NbRuMo4 (Cmm2)

NbRuMo4 was modelled from NbWMo4 (Cmm2; itself made from Mo by substitution) by replacing W by Ru.

Method
Structure relaxed by r2SCAN in our DFT code. Relaxed separately: the hybrid HSE06 (our DFT code).

Computing times, on virtual CPUs of a shared AMD EPYC server
Method | k-points | One run
r2SCAN (our DFT code) | 14×14×3 | 84 s on 1 CPU
OFR2 (VASP) | 14×14×3 | not given
r2SCAN+D3(BJ)-ATM+SOC (our DFT code) | 14×14×3 | 89 s on 2 CPUs
HSE06 (our DFT code) | 11×11×3 | 73 s on 4 CPUs
One run is the wall time to compute the 6-atom cell from scratch, at fixed geometry with those k-points, plus any analysis of its bands, orbitals and charges, which differs between methods.

A machine-learned potential finds that this structure, once disturbed, distorts and gains at least 35 meV per atom. The plasma energy is the unscreened one, from the bands' slopes on the Fermi surface, which was sampled on a fine grid of its own, and not on the k-mesh. It is not the plasmon's energy, which is shifted by transitions between bands. Among metals that have been measured, Drude fits to optical data mostly come within 10% of such values for simple and noble metals. They are up to about 40% lower for transition metals and their compounds, and lower still for strongly correlated ones. The mean over directions is a root mean square. The product ρλ of resistivity and mean free path follows from the Fermi surface alone, which was sampled on a fine grid of its own, and not on the k-mesh. It assumes one mean free path λ for all electrons, and gives neither ρ nor λ by itself. The smaller it is, the less resistivity a thin film's or wire's surfaces add. As a guide to real films it is rough: among metals that have been measured, fits to resistivity against thickness match it for some, and are larger for most, at times tenfold. The mean over directions is a harmonic one. HSE06 tends to make a metal's bands too wide and its moments too large, so a GGA is often nearer to measurement.

Structure
The crystal is orthorhombic (Cmm2). Its primitive cell in JSON:
{"lattice_angstrom": [[1.5869, -2.2288, 0.0], [1.5869, 2.2288, 0.0], [0.0, 0.0, 13.2963]], "species": ["Nb", "Mo", "Mo", "Mo", "Mo", "Ru"], "fractional": [[0.5, 0.5, 0.8309], [0.0, 0.0, 0.0059], [0.5, 0.5, 0.1718], [0.0, 0.0, 0.338], [0.0, 0.0, 0.6562], [0.5, 0.5, 0.4972]]}

Properties
Formation energy (eV/atom): r2SCAN gives 0.059, HSE06 gives 0.066
Volume per atom (Å³): r2SCAN gives 15.68, HSE06 gives 15.43
Drude plasma energy (mean over directions), in eV: r2SCAN gives 5.64
Resistivity times mean free path, ρλ (mean over directions), in 10⁻¹⁶ Ω m²: r2SCAN gives 8.29

It has no band gap in r2SCAN, and the states at the Fermi level are mainly Mo d and Ru d. It has none in HSE06 either.

Stability
At 0 K, PBEsol in our DFT code finds it unstable, with imaginary vibration at the zone centre (down to 102i cm⁻¹). In r2SCAN it is unstable against its elements.